Relaxed structures: Ge3N4

One point defect at a time was put into Ge3N4: Li interstitial; F interstitial. The perfect cell has 28 atoms. Its lattice was held, and the atoms relaxed.

A neutral Li interstitial in Ge3N4 (I-43d), 28-atom cell, relaxed in PBEsol (VASP):
29
Lattice="0 6.8078 0 6.8078 0 0 0 0 -6.8078" pbc="T T T"
Ge 5.088 0.913 -6.805
Ge 1.684 2.607 -6.805
N 3.584 6.672 -6.788
N 3.22 3.61 -6.65
Ge 6.794 5.099 -5.88
Ge 2.639 0.053 -5.289
N 1.547 1.565 -5.273
N 5.222 1.892 -5.261
Ge 4.222 3.438 -5.1
N 5.226 4.974 -4.93
N 1.562 5.317 -4.908
Ge 6.776 1.71 -4.274
N 3.54 0.189 -3.612
N 3.246 3.245 -3.538
Ge 1.684 4.167 -3.401
Ge 5.088 5.984 -3.401
Li 1.684 6.494 -3.401
N 0.122 3.245 -3.264
N 6.636 0.189 -3.19
Ge 3.4 1.71 -2.528
N 4.95 4.974 -1.872
N 1.807 5.317 -1.894
Ge 5.954 3.438 -1.701
Ge 0.729 0.053 -1.513
N 1.821 1.565 -1.529
N 4.954 1.892 -1.541
Ge 3.382 5.099 -0.922
N 0.149 3.61 -0.152
N 6.592 6.672 -0.013
